Crystal record: TaMo2ReS8 (Pmm2)

The starting structure is that of MoS2 (P6_3/mmc), with 1/4 of the Mo replaced by Re and 1/4 of the Mo replaced by Ta in one ordered arrangement.

The geometry is from PBE+D3(BJ) (VASP, 450 eV cutoff) under symmetry constraints. Single-point runs followed with the hybrid HSE06@PBE (GPAW). Values from the machine-learned potential PET-MAD-S 1.6+D3(BJ) follow a separate relaxation.

Computing times, on virtual CPUs of a shared server
Method | k-points | One run
PBE+D3(BJ) (VASP) | 8×2×5 | not given
HSE06@PBE (GPAW) | 5×1×3 | 4.4 min on 2 CPUs
PET-MAD-S 1.6+D3(BJ) | n/a | under 1 s on 1 CPU
One run is the wall time to compute the 12-atom cell from scratch, at fixed geometry with those k-points, plus any analysis of its bands, orbitals and charges, which differs between methods.

The HSE06@PBE k-mesh misses a band edge, which was reached by a step of 0.20 eV along the PBE+D3(BJ) bands. Spin-orbit coupling is left out of the properties listed below, though the crystal holds Re. The formation energy's elemental references include the S8 molecule.

The crystal is orthorhombic (Pmm2). Its primitive cell in extended XYZ format, in Å:
12
Lattice="0 3.1637 0 0 0 12.1054 5.4789 0 0" pbc="T T T"
S 4.601 0 4.451
S 3.657 1.582 1.56
S 4.601 0 7.654
S 3.657 1.582 10.545
S 1.787 1.582 4.488
S 0.92 0 1.56
S 1.787 1.582 7.618
S 0.92 0 10.546
Mo 4.572 0 0
Mo 1.831 1.582 0
Ta 3.643 1.582 6.053
Re 0.898 0 6.053

At 0 K, PET-MAD-S 1.6+D3(BJ) finds no imaginary vibration in a supercell of 24 atoms.

Method | Band gap (eV) | Formation energy (eV/atom) | Volume per atom (Å³) | Bulk modulus (GPa)
PBE+D3(BJ) | 0.56 | −1.007 | 17.49 | n/a
HSE06@PBE | 1.01 | n/a | n/a | n/a
PET-MAD-S 1.6+D3(BJ) | n/a | −1.048 | 18.05 | 58

In PBE+D3(BJ) the gap is indirect; the valence edge is mainly Mo d, S p and Re d; the conduction edge is mainly Re d, S p and Mo d.